Relaxed structures: SrSnO3

In SrSnO3, every Sn atom was replaced by Zr, Nb or Hf. Each began in the structure of SrSnO3, and the atoms and the lattice relaxed within its symmetry.

SrNbO3 (Imma), relaxed in PBEsol (VASP):
{"group": "Imma", "cell": {"a": 5.668, "b": 8.003, "c": 5.693}, "sites": [["Nb", "4b", 0, 0, 0.5], ["O", "4e", 0, 0.25, 0.5411], ["O", "8g", 0.25, 0.0212, 0.25], ["Sr", "4e", 0, 0.25, 0.002]]}
